Relaxed structures: NiAl

In strained NiAl, one Ni atom in 16 was replaced by Fe, Pd or Au. All runs used one cell of 32 atoms, in which the atoms and the lattice normal to the strained plane relaxed.

NiAl (R-3m), under +1.6% of biaxial strain in the (0001) plane ({111} on the underlying cubic axes), relaxed in PBE:
{"group": "R-3m", "cell": {"a": 2.775, "c": 11.626}, "sites": [["Al", "3a", 0, 0, 0], ["Ni", "3b", 0, 0, 0.5]]}

Fe substituting for Ni in NiAl (R-3m), under +1.6% of biaxial strain in the (0001) plane ({111} on the underlying cubic axes), 1 in 16, spin-polarized, relaxed in PBE:
{"group": "R-3m", "cell": {"a": 11.098, "c": 11.649}, "sites": [["Al", "3b", 0, 0, 0.5], ["Al", "9d", 0, 0.5, 0.5], ["Al", "18g", 0, 0.2502, 0.5], ["Al", "18h", 0.0831, 0.1662, 0.1683], ["Fe", "3a", 0, 0, 0], ["Ni", "9e", 0, 0.5, 0], ["Ni", "18f", 0, 0.249, 0], ["Ni", "18h", 0.0838, 0.1677, 0.6657]]}

Pd substituting for Ni in NiAl (R-3m), under +1.6% of biaxial strain in the (0001) plane ({111} on the underlying cubic axes), 1 in 16, relaxed in PBE:
{"group": "R-3m", "cell": {"a": 11.098, "c": 11.691}, "sites": [["Al", "3b", 0, 0, 0.5], ["Al", "9d", 0, 0.5, 0.5], ["Al", "18g", 0, 0.2488, 0.5], ["Al", "18h", 0.0852, 0.1705, 0.1695], ["Ni", "9e", 0, 0.5, 0], ["Ni", "18f", 0, 0.254, 0], ["Ni", "18h", 0.0831, 0.1662, 0.6667], ["Pd", "3a", 0, 0, 0]]}

Au substituting for Ni in NiAl (R-3m), under +1.6% of biaxial strain in the (0001) plane ({111} on the underlying cubic axes), 1 in 16, relaxed in PBE:
{"group": "R-3m", "cell": {"a": 11.098, "c": 11.755}, "sites": [["Al", "3b", 0, 0, 0.5], ["Al", "9d", 0, 0.5, 0.5], ["Al", "18g", 0, 0.2489, 0.5], ["Al", "18h", 0.086, 0.1721, 0.173], ["Au", "3a", 0, 0, 0], ["Ni", "9e", 0, 0.5, 0], ["Ni", "18f", 0, 0.2534, 0], ["Ni", "18h", 0.0834, 0.1669, 0.6662]]}
